Relaxed structures: Rb2MoO4

In Rb2MoO4, one Mo atom in 4 was replaced by V or W. All runs used one cell of 28 atoms, in which the atoms and the lattice relaxed.

Rb2MoO4 (P-1), relaxed in PBEsol (VASP):
{"group": "P-1", "cell": {"a": 6.22, "b": 7.099, "c": 7.819, "alpha": 113.02, "beta": 90.01, "gamma": 115.96}, "sites": [["Mo", "2i", 0.1746, 0.3492, 0.2223], ["O", "2i", 0.0911, 0.7164, 0.9225], ["O", "2i", 0.0913, 0.1824, 0.3543], ["O", "2i", 0.3264, 0.6531, 0.3726], ["O", "2i", 0.3749, 0.2838, 0.0776], ["Rb", "2i", 0.1564, 0.3129, 0.7468], ["Rb", "2i", 0.4872, 0.9745, 0.7617]]}

V substituting for Mo in Rb2MoO4 (P-1), 1 in 4, spin-polarized, relaxed in PBEsol (VASP):
28
Lattice="6.3579 -3.111 -0.0034 2.9491 3.1023 7.0149 -3.4053 -6.2235 7.029" pbc="T T T"
Mo 1.453 0.012 1.569
Rb 3.524 -3.113 1.711
O 6.313 -3.093 2.517
O 2.902 0.017 2.599
O 0.046 -3.124 4.406
O 2.984 -3.108 4.509
Rb 3.579 -6.251 5.335
Rb 5.795 -3.104 5.255
Rb 3.584 0.02 5.34
Mo 1.481 -3.113 5.455
O 1.434 -7.921 6.431
O 7.789 -1.421 6.418
O 1.416 -4.56 6.481
O 1.408 -1.662 6.472
O -1.893 -4.762 7.581
O 4.483 -4.575 7.557
O 4.471 -1.679 7.566
O 4.463 1.659 7.571
Mo 4.412 -3.132 8.581
Rb 2.308 -6.22 8.707
Rb 2.297 -0.009 8.687
Rb 0.094 -3.111 8.829
O 2.907 -3.15 9.527
O 5.855 -3.134 9.618
O 3.062 -6.23 11.486
O -0.42 -3.124 11.601
Rb 2.398 -3.131 12.281
V 4.479 -6.232 12.476

W substituting for Mo in Rb2MoO4 (P-1), 1 in 4, relaxed in PBEsol (VASP):
28
Lattice="6.3878 -3.116 0.0053 2.9775 3.1173 7.0476 -3.4101 -6.2303 7.0398" pbc="T T T"
Mo 1.467 -0.002 1.568
Rb 3.519 -3.113 1.796
O 6.339 -3.119 2.499
O 2.893 -0.004 2.63
O 0.083 -3.11 4.418
O 3.026 -3.117 4.555
Rb 5.841 -3.128 5.267
Rb 3.632 -6.22 5.371
Rb 3.636 -0.009 5.369
Mo 1.509 -3.114 5.48
O 1.428 -7.882 6.503
O 1.43 -4.563 6.498
O 1.434 -1.666 6.499
O 7.817 -1.463 6.513
O -1.866 -4.782 7.589
O 4.527 -4.563 7.598
O 4.529 -1.665 7.595
O 4.522 1.667 7.595
Mo 4.451 -3.112 8.616
Rb 2.322 -6.229 8.718
Rb 2.325 0 8.723
Rb 0.116 -3.117 8.821
O 2.934 -3.109 9.54
O 5.875 -3.111 9.679
O 3.043 -6.232 11.449
O -0.371 -3.113 11.579
Rb 2.426 -3.1 12.306
W 4.484 -6.23 12.521
